MgTiF6 (C2/m)

This crystal was built from CdTiF6 (C2/m) by replacing Cd by Mg.

PBEsol: plane-wave DFT (our DFT code), gave the structure
HSE06: hybrid DFT (our DFT code), at the PBEsol geometry
PET-MAD-S 1.6: machine-learned potential, relaxed for itself
r2SCAN: meta-GGA DFT (our DFT code), relaxed for itself

Computing times, on virtual CPUs of a shared AMD EPYC server
Method | k-points | One run
PBEsol (our DFT code) | 5×5×5 | 18 s on 1 CPU
r2SCAN (our DFT code) | 5×5×5 | 27 s on 1 CPU
mBEEF (VASP) | 5×5×5 | not given
DD-RSH-CAM (our DFT code) | 3×3×3 | 37 s on 1 CPU
HSE06 (our DFT code) | 3×3×3 | 24 s on 1 CPU
RPA@r2SCAN (VASP) | n/a | not given
HSE06+BSE (VASP) | 4×4×5 | not given
PET-MAD-S 1.6 | n/a | under 1 s on 1 CPU
One run is the wall time to compute the 8-atom cell from scratch, at fixed geometry with those k-points, plus any analysis of its bands, orbitals and charges, which differs between methods. One run of DD-RSH-CAM (our DFT code) leaves out the run for its permittivity. Semilocal runs correct the energies, forces and stresses of HSE06 (our DFT code) for a coarse k-mesh, and a single run's time leaves them out. The time of a method with +BSE in its name includes its semilocal bands and screening, but not the run whose gap it borrows. The RPA's time for a cell covers about twenty starts of its program, on the primitive cell and several k-meshes, which count as one run.

The HSE06 k-mesh is coarse, which can put its gap about 0.05 eV off.

Band gap (eV): PBEsol gives 4.72, HSE06 gives 6.89, r2SCAN gives 5.19
Formation energy (eV/atom): PBEsol gives −3.497, PET-MAD-S 1.6 gives −3.788, r2SCAN gives −3.765
Volume per atom (Å³): PBEsol gives 14.27, PET-MAD-S 1.6 gives 13.70, r2SCAN gives 14.20
Mean static permittivity: PBEsol gives 6.3, r2SCAN gives 6.0
Mean electronic permittivity: PBEsol gives 2.24, r2SCAN gives 2.14
Highest TO phonon at Γ (cm⁻¹): PBEsol gives 665, PET-MAD-S 1.6 gives 649, r2SCAN gives 681

In PBEsol the gap is direct; the valence edge is mainly F p; the conduction edge is mainly Ti d. The hybrid DD-RSH-CAM in our DFT code disagrees on the band gap, giving 11.77 eV. Local-orbital LDA in the program CP2K disagrees on the volume per atom, giving 12.69 Å³. Excitons were added by the Bethe-Salpeter equation (HSE06+BSE, in VASP), on PBEsol bands moved rigidly to the gap of HSE06. In tests, such excitons' binding energies lay up to 35% above those of published calculations. The ions are held still. In a polar crystal their screening weakens the real binding, at times severalfold if it is well under 1 eV. The equation's k-mesh and limited bands can put its refractive index 5% off, or 10% near the absorption edge. HSE06's gap is often 1 to 3 eV too narrow in a wide-gap crystal, and about 1 eV in a thin film, which puts the excitons too low by as much, and an index up to 15% too high. In HSE06+BSE, the lowest direct exciton's binding energy is 3.61 eV, the lowest bright exciton's energy is 4.60 eV and the mean refractive index at 589 nm is 1.57. The binding energy counts from the smallest direct gap, and that exciton is dark or weak.

At 0 K, PBEsol finds a vibration that is very soft or unstable. PBEsol in the program VASP and mBEEF in the program VASP relax the crystal into a higher symmetry, or very nearly so. The RPA's numerical error is about 5 meV per atom in a crystal with a clear gap and 15 in one without, or at times three times that, so it doesn't resolve smaller differences. In RPA@r2SCAN (VASP), at the PBEsol geometry and so with some strain energy, this crystal's formation energy from the elements is −3.602 eV/atom.

The crystal is monoclinic (C2/m). Its primitive cell in extended XYZ format, in Å:
8
Lattice="4.7118 -2.7241 -0.1628 4.7118 2.7241 -0.1628 -2.9878 0 4.5508" pbc="T T T"
F 1.616 0 1.155
F 4.819 0 3.071
F 2.54 -1.32 3.245
F 3.895 1.32 0.98
F 3.895 -1.32 0.98
F 2.54 1.32 3.245
Ti 3.218 0 2.113
Mg 0 0 0

Mg has 6 F at 1.99 Å; Ti has 6 F at 1.87 Å.